Zr3S3Se2Te (Cm)

The starting structure is that of ZrSe2 (P-3m1), with 1/2 of the Se replaced by S and 1/6 of the Se replaced by Te in one ordered arrangement.

The geometry is from r2SCAN+D3(BJ) (VASP, 450 eV cutoff) under symmetry constraints. Single-point runs followed with the hybrid HSE06+D3(BJ) (VASP) and BEEF-vdW (VASP). Values from rev-vdW-DF2 (VASP) follow a separate relaxation.

Computing times, on virtual CPUs of a shared Intel Xeon server
Method | k-points | One run
r2SCAN+D3(BJ) (VASP) | 8×5×8 | not given
r2SCAN+D3(BJ) (GPAW) | 8×5×8 | 30 min on 8 CPUs
rev-vdW-DF2 (VASP) | 8×5×8 | not given
BEEF-vdW (VASP) | 8×5×8 | not given
HSE06+D3(BJ) (VASP) | 5×3×5 | not given
One run is the wall time to compute the 9-atom cell from scratch, at fixed geometry with those k-points, plus any analysis of its bands, orbitals and charges, which differs between methods.

Spin-orbit coupling is left out of the properties listed below, though the crystal holds Te. The formation energy's elemental references include the S8 molecule. BEEF-vdW is a GGA with nonlocal correlation for dispersion forces, fitted with surface chemistry in mind. BEEF-vdW typically makes a semiconductor's gap 0.9 eV too narrow. The density of states is a broadened average over interpolated bands, and can be 20% or more from the value at the Fermi level itself.

The crystal is monoclinic (Cm). Its primitive cell in JSON:
{"lattice_angstrom": [[-3.7606, 0.0, 0.0], [0.0, -0.261, 6.2412], [1.8803, 9.7449, -0.033]], "species": ["S", "S", "S", "Se", "Se", "Zr", "Zr", "Zr", "Te"], "fractional": [[0.1058, 0.7764, 0.2116], [0.2257, 0.2162, 0.4513], [0.4439, 0.7812, 0.8879], [0.5599, 0.2631, 0.1197], [0.8915, 0.2565, 0.7831], [0.0008, 0.001, 0.0016], [0.6644, 0.0022, 0.3288], [0.3349, 0.0039, 0.6698], [0.7731, 0.6994, 0.5463]]}

Property | Method and value
Band gap (eV) | r2SCAN+D3(BJ) gives 0.21, HSE06+D3(BJ) gives 0.53, rev-vdW-DF2 gives 0.00, BEEF-vdW gives 0.04
Formation energy (eV/atom) | r2SCAN+D3(BJ) gives −1.626, rev-vdW-DF2 gives −1.450
Volume per atom (Å³) | r2SCAN+D3(BJ) gives 25.41, rev-vdW-DF2 gives 24.93
Density of states at E_F (states/eV per atom) | rev-vdW-DF2 gives 0.16